Tetragonal Ga4CO4 from first principles

This crystal was built from B4CO4 (I-4) by replacing B by Ga.

Structure relaxed by HSE06 in our DFT code. Also run on that structure: G0W0@HSE06 (VASP). Relaxed separately: r2SCAN (our DFT code).

Computing times, on virtual CPUs of a shared AMD EPYC server
Method | k-points | One run
HSE06 (our DFT code) | 6×6×6 | 2.5 min on 2 CPUs
r2SCAN (our DFT code) | 6×6×6 | 48 s on 1 CPU
SCAN (VASP) | 6×6×6 | not given
TASK (VASP) | 6×6×6 | not given
HISS (our DFT code) | 4×4×4 | 1.8 min on 1 CPU
G0W0@HSE06 (VASP) | 4×4×4 | not given
evGW0@r2SCAN (VASP) | 4×4×4 | not given
G0W0+BSE (VASP) | 7×7×7 | not given
One run is the wall time to compute the 9-atom cell from scratch, at fixed geometry with those k-points, plus any analysis of its bands, orbitals and charges, which differs between methods. Semilocal runs correct the energies, forces and stresses of HISS (our DFT code) for a coarse k-mesh, and a single run's time leaves them out. The time of a method with +BSE in its name includes its semilocal bands and screening, but not the run whose gap it borrows.

The G0W0@HSE06 gap is rough, as its basis and k-mesh aren't fully converged. The formation energy's elemental references include diamond-cubic C.

The crystal is tetragonal (I-4). Its primitive cell in POSCAR format:
Ga4CO4
1.0
-3.5472 3.5472 2.3256
3.5472 -3.5472 2.3256
3.5472 3.5472 -2.3256
Ga C O
4 1 4
Direct
0.8583 0.9417 0.2969
0.4386 0.1417 0.0834
0.6448 0.5614 0.7031
0.0583 0.3552 0.9166
0 0 0
0.6604 0.2725 0.8381
0.1777 0.3396 0.6121
0.4344 0.8223 0.1619
0.7275 0.5656 0.3879

Ga has 1 C at 1.93 and 3 O at 1.88 to 1.92 Å.

At 0 K, HSE06 finds no imaginary vibration at the zone centre.

Band gap (eV): HSE06 gives 3.47, G0W0@HSE06 gives 4.34, r2SCAN gives 2.61
Formation energy (eV/atom): HSE06 gives −1.386, r2SCAN gives −1.481
Volume per atom (Å³): HSE06 gives 13.01, r2SCAN gives 12.91
Harmonic-mean electron mass (m_e): r2SCAN gives 0.256

In HSE06 the gap is direct. The self-consistent evGW0@r2SCAN in the program VASP gives a band gap of 4.07 eV. Excitons were added by the Bethe-Salpeter equation (G0W0+BSE, in VASP), on r2SCAN bands moved rigidly to the gap of G0W0@HSE06. The equation's k-mesh and limited bands can put its refractive index 5% off, or 10% near the absorption edge. Too narrow a borrowed gap puts the excitons too low by as much, and an index too high. In G0W0+BSE, the mean refractive index at 589 nm is 2.03.